Relaxed structures: Ru3Rh2Co5

The amount of Au in Ru3Rh2Co5 was varied, by putting it in place of one Co atom (site 3 of 5) in cells of 30 and 10 atoms. In each cell the atoms and the lattice relaxed.

Au substituting for Co (site 3 of 5) in Ru3Rh2Co5 (P3m1), 6.67% Au, spin-polarized, relaxed in r2SCAN:
{"group": "P31m", "cell": {"a": 4.57, "c": 20.867}, "sites": [["Au", "1a", 0, 0, 0.45], ["Co", "1a", 0, 0, 0.2472], ["Co", "1a", 0, 0, 0.6529], ["Co", "2b", "1/3", "2/3", 0.2476], ["Co", "2b", "1/3", "2/3", 0.4495], ["Co", "2b", "1/3", "2/3", 0.6533], ["Co", "3c", 0, 0.3324, 0.1534], ["Co", "3c", 0, 0.3325, 0.7444], ["Rh", "1a", 0, 0, 0.8438], ["Rh", "2b", "1/3", "2/3", 0.8434], ["Rh", "3c", 0, 0.3335, 0.9528], ["Ru", "1a", 0, 0, 0.0557], ["Ru", "2b", "1/3", "2/3", 0.0559], ["Ru", "3c", 0, 0.3388, 0.3448], ["Ru", "3c", 0, 0.3389, 0.5549]]}

Au substituting for Co (site 3 of 5) in Ru3Rh2Co5 (P3m1), 6.67% Au, spin-polarized, relaxed in PBEsol:
{"group": "P31m", "cell": {"a": 4.541, "c": 20.553}, "sites": [["Au", "1a", 0, 0, 0.4493], ["Co", "1a", 0, 0, 0.2481], ["Co", "1a", 0, 0, 0.6511], ["Co", "2b", "1/3", "2/3", 0.2472], ["Co", "2b", "1/3", "2/3", 0.4492], ["Co", "2b", "1/3", "2/3", 0.652], ["Co", "3c", 0, 0.3327, 0.7439], ["Co", "3c", 0, 0.3329, 0.155], ["Rh", "1a", 0, 0, 0.8435], ["Rh", "2b", "1/3", "2/3", 0.8435], ["Rh", "3c", 0, 0.3334, 0.953], ["Ru", "1a", 0, 0, 0.0576], ["Ru", "2b", "1/3", "2/3", 0.0575], ["Ru", "3c", 0, 0.3395, 0.5548], ["Ru", "3c", 0, 0.3396, 0.3439]]}

Au substituting for Co (site 3 of 5) in Ru3Rh2Co5 (P3m1), 20% Au, spin-polarized, relaxed in r2SCAN:
10
Lattice="2.6646 0 0 -1.3323 2.3076 0 0 0 21.3079" pbc="T T T"
Rh 0 1.538 1.011
Rh 1.332 0.769 3.272
Co 0 1.538 5.332
Co 1.332 0.769 7.211
Ru 0 1.538 9.232
Au 1.332 0.769 11.718
Ru 0 1.538 14.207
Co 1.332 0.769 16.198
Co 0 1.538 18.168
Ru 1.332 0.769 20.191

Au substituting for Co (site 3 of 5) in Ru3Rh2Co5 (P3m1), 20% Au, spin-polarized, relaxed in PBEsol:
10
Lattice="2.6503 0 0 -1.3252 2.2953 0 0 0 20.9065" pbc="T T T"
Rh 0 1.53 0.983
Rh 1.325 0.765 3.213
Co 0 1.53 5.248
Co 1.325 0.765 7.128
Ru 0 1.53 9.077
Au 1.325 0.765 11.513
Ru 0 1.53 13.949
Co 1.325 0.765 15.888
Co 0 1.53 17.772
Ru 1.325 0.765 19.76
